Relaxed structures: MgCdZn2O4

Shear strain was applied to MgCdZn2O4 between [010] and [001]. The strain is the decrease of the right angle between them, in hundredths of a radian. Indices refer to the conventional cell of the ordered crystal (Cmmm). On the tetragonal axes of the simpler crystal in which Mg and Cd aren't told apart, [001] is of the type <100> and [010] is of the type <001>. Only the atoms relaxed in the strained cells.

MgCdZn2O4 (Cmmm), relaxed in N12 (VASP):
{"group": "Cmmm", "cell": {"a": 6.195, "b": 8.703, "c": 3.065}, "sites": [["Cd", "2c", 0, 0.5, 0.5], ["Mg", "2d", 0, 0, 0.5], ["O", "4g", 0.2262, 0, 0], ["O", "4j", 0, 0.2382, 0.5], ["Zn", "4e", 0.25, 0.25, 0]]}

MgCdZn2O4 (Cmmm), relaxed in vdW-DF2 (SIESTA):
{"group": "Cmmm", "cell": {"a": 6.423, "b": 9.03, "c": 3.186}, "sites": [["Cd", "2c", 0, 0.5, 0.5], ["Mg", "2d", 0, 0, 0.5], ["O", "4g", 0.2271, 0, 0], ["O", "4j", 0, 0.2389, 0.5], ["Zn", "4e", 0.25, 0.25, 0]]}

MgCdZn2O4 (Cmmm), +0.75% shear strain between [010] and [001], relaxed in PBEsol (VASP):
{"group": "C2/m", "cell": {"a": 8.745, "b": 6.221, "c": 3.084, "beta": 90.43}, "sites": [["Cd", "2d", 0, 0.5, 0.5], ["Mg", "2c", 0, 0, 0.5], ["O", "4g", 0, 0.2273, 0], ["O", "4i", 0.2392, 0, 0.5119], ["Zn", "4e", 0.25, 0.25, 0]]}

MgCdZn2O4 (Cmmm), +0.75% shear strain between [010] and [001], relaxed in N12 (VASP):
{"group": "C2/m", "cell": {"a": 8.702, "b": 6.195, "c": 3.065, "beta": 90.43}, "sites": [["Cd", "2d", 0, 0.5, 0.5], ["Mg", "2c", 0, 0, 0.5], ["O", "4g", 0, 0.2261, 0], ["O", "4i", 0.2381, 0, 0.5041], ["Zn", "4e", 0.25, 0.25, 0]]}

MgCdZn2O4 (Cmmm), +0.75% shear strain between [010] and [001], relaxed in r2SCAN (GPAW):
{"group": "C2/m", "cell": {"a": 8.743, "b": 6.221, "c": 3.082, "beta": 90.43}, "sites": [["Cd", "2d", 0, 0.5, 0.5], ["Mg", "2c", 0, 0, 0.5], ["O", "4g", 0, 0.2283, 0], ["O", "4i", 0.2396, 0, 0.5168], ["Zn", "4e", 0.25, 0.25, 0]]}

MgCdZn2O4 (Cmmm), +0.75% shear strain between [010] and [001], relaxed in HSE06 (VASP):
{"group": "C2/m", "cell": {"a": 8.763, "b": 6.23, "c": 3.09, "beta": 90.43}, "sites": [["Cd", "2d", 0, 0.5, 0.5], ["Mg", "2c", 0, 0, 0.5], ["O", "4g", 0, 0.2281, 0], ["O", "4i", 0.2394, 0, 0.5065], ["Zn", "4e", 0.25, 0.25, 0]]}

MgCdZn2O4 (Cmmm), +0.75% shear strain between [010] and [001], relaxed in vdW-DF2 (SIESTA):
{"group": "C2/m", "cell": {"a": 9.03, "b": 6.422, "c": 3.186, "beta": 90.43}, "sites": [["Cd", "2d", 0, 0.5, 0.5], ["Mg", "2c", 0, 0, 0.5], ["O", "4g", 0, 0.2271, 0], ["O", "4i", 0.2389, 0, 0.5227], ["Zn", "4e", 0.25, 0.25, 0]]}

MgCdZn2O4 (Cmmm), +1.5% shear strain between [010] and [001], relaxed in PBEsol (VASP):
{"group": "C2/m", "cell": {"a": 8.746, "b": 6.221, "c": 3.084, "beta": 90.86}, "sites": [["Cd", "2d", 0, 0.5, 0.5], ["Mg", "2c", 0, 0, 0.5], ["O", "4g", 0, 0.2274, 0], ["O", "4i", 0.2392, 0, 0.5228], ["Zn", "4e", 0.25, 0.25, 0]]}

MgCdZn2O4 (Cmmm), +1.5% shear strain between [010] and [001], relaxed in r2SCAN (GPAW):
{"group": "C2/m", "cell": {"a": 8.743, "b": 6.221, "c": 3.082, "beta": 90.86}, "sites": [["Cd", "2d", 0, 0.5, 0.5], ["Mg", "2c", 0, 0, 0.5], ["O", "4g", 0, 0.2283, 0], ["O", "4i", 0.2396, 0, 0.5259], ["Zn", "4e", 0.25, 0.25, 0]]}

MgCdZn2O4 (Cmmm), +1.5% shear strain between [010] and [001], relaxed in vdW-DF2 (SIESTA):
{"group": "C2/m", "cell": {"a": 9.03, "b": 6.422, "c": 3.186, "beta": 90.86}, "sites": [["Cd", "2d", 0, 0.5, 0.5], ["Mg", "2c", 0, 0, 0.5], ["O", "4g", 0, 0.2272, 0], ["O", "4i", 0.2389, 0, 0.5385], ["Zn", "4e", 0.25, 0.25, 0]]}

MgCdZn2O4 (Cmmm), +2.25% shear strain between [010] and [001], relaxed in PBEsol (VASP):
{"group": "C2/m", "cell": {"a": 8.746, "b": 6.221, "c": 3.084, "beta": 91.29}, "sites": [["Cd", "2d", 0, 0.5, 0.5], ["Mg", "2c", 0, 0, 0.5], ["O", "4g", 0, 0.2274, 0], ["O", "4i", 0.2392, 0, 0.5304], ["Zn", "4e", 0.25, 0.25, 0]]}

MgCdZn2O4 (Cmmm), +2.25% shear strain between [010] and [001], relaxed in N12 (VASP):
{"group": "C2/m", "cell": {"a": 8.702, "b": 6.195, "c": 3.065, "beta": 91.29}, "sites": [["Cd", "2d", 0, 0.5, 0.5], ["Mg", "2c", 0, 0, 0.5], ["O", "4g", 0, 0.2262, 0], ["O", "4i", 0.2382, 0, 0.5224], ["Zn", "4e", 0.25, 0.25, 0]]}

MgCdZn2O4 (Cmmm), +2.25% shear strain between [010] and [001], relaxed in r2SCAN (GPAW):
{"group": "C2/m", "cell": {"a": 8.744, "b": 6.221, "c": 3.082, "beta": 91.29}, "sites": [["Cd", "2d", 0, 0.5, 0.5], ["Mg", "2c", 0, 0, 0.5], ["O", "4g", 0, 0.2283, 0], ["O", "4i", 0.2396, 0, 0.5338], ["Zn", "4e", 0.25, 0.25, 0]]}

MgCdZn2O4 (Cmmm), +2.25% shear strain between [010] and [001], relaxed in HSE06 (VASP):
{"group": "C2/m", "cell": {"a": 8.764, "b": 6.23, "c": 3.09, "beta": 91.29}, "sites": [["Cd", "2d", 0, 0.5, 0.5], ["Mg", "2c", 0, 0, 0.5], ["O", "4g", 0, 0.2281, 0], ["O", "4i", 0.2394, 0, 0.5196], ["Zn", "4e", 0.25, 0.25, 0]]}

MgCdZn2O4 (Cmmm), +2.25% shear strain between [010] and [001], relaxed in vdW-DF2 (SIESTA):
{"group": "C2/m", "cell": {"a": 9.03, "b": 6.422, "c": 3.187, "beta": 91.29}, "sites": [["Cd", "2d", 0, 0.5, 0.5], ["Mg", "2c", 0, 0, 0.5], ["O", "4g", 0, 0.2272, 0], ["O", "4i", 0.2389, 0, 0.5451], ["Zn", "4e", 0.25, 0.25, 0]]}
